Relaxed structures: Cr3Ir

In Cr3Ir, one Ir atom in 8 was replaced by Co or Pt. All runs used one cell of 32 atoms, in which the atoms and the lattice relaxed.

Cr3Ir (Pm-3n), relaxed in BEEF-vdW (VASP):
{"group": "Pm-3n", "cell": {"a": 4.648}, "sites": [["Cr", "6d", 0, 0.25, 0.5], ["Ir", "2a", 0, 0, 0]]}

Cr3Ir (Pm-3n), relaxed in r2SCAN+SOC (our DFT code):
{"group": "Pm-3n", "cell": {"a": 4.611}, "sites": [["Cr", "6d", 0, 0.25, 0.5], ["Ir", "2a", 0, 0, 0]]}

Cr3Ir (Pm-3n), relaxed in HSE06 (our DFT code):
{"group": "Pm-3n", "cell": {"a": 4.586}, "sites": [["Cr", "6d", 0, 0.25, 0.5], ["Ir", "2a", 0, 0, 0]]}

Pt substituting for Ir in Cr3Ir (Pm-3n), 1 in 8, relaxed in r2SCAN (our DFT code):
{"group": "Im-3", "cell": {"a": 9.229}, "sites": [["Cr", "24g", 0, 0.1267, 0.2518], ["Cr", "24g", 0, 0.3741, 0.2496], ["Ir", "6b", 0, 0, 0.5], ["Ir", "8c", 0.25, 0.25, 0.25], ["Pt", "2a", 0, 0, 0]]}

Pt substituting for Ir in Cr3Ir (Pm-3n), 1 in 8, relaxed in PBEsol (our DFT code):
{"group": "Im-3", "cell": {"a": 9.191}, "sites": [["Cr", "24g", 0, 0.1262, 0.2517], ["Cr", "24g", 0, 0.3745, 0.2497], ["Ir", "6b", 0, 0, 0.5], ["Ir", "8c", 0.25, 0.25, 0.25], ["Pt", "2a", 0, 0, 0]]}

Pt substituting for Ir in Cr3Ir (Pm-3n), 1 in 8, relaxed in BEEF-vdW (VASP):
{"group": "Im-3", "cell": {"a": 9.303}, "sites": [["Cr", "24g", 0, 0.1262, 0.2519], ["Cr", "24g", 0, 0.3745, 0.2497], ["Ir", "6b", 0, 0, 0.5], ["Ir", "8c", 0.25, 0.25, 0.25], ["Pt", "2a", 0, 0, 0]]}

Pt substituting for Ir in Cr3Ir (Pm-3n), 1 in 8, relaxed in r2SCAN+SOC (our DFT code):
{"group": "Im-3", "cell": {"a": 9.228}, "sites": [["Cr", "24g", 0, 0.1266, 0.2517], ["Cr", "24g", 0, 0.3741, 0.2497], ["Ir", "6b", 0, 0, 0.5], ["Ir", "8c", 0.25, 0.25, 0.25], ["Pt", "2a", 0, 0, 0]]}

Pt substituting for Ir in Cr3Ir (Pm-3n), 1 in 8, relaxed in HSE06 (our DFT code):
{"group": "Im-3", "cell": {"a": 9.178}, "sites": [["Cr", "24g", 0, 0.1276, 0.2528], ["Cr", "24g", 0, 0.3737, 0.2487], ["Ir", "6b", 0, 0, 0.5], ["Ir", "8c", 0.25, 0.25, 0.25], ["Pt", "2a", 0, 0, 0]]}
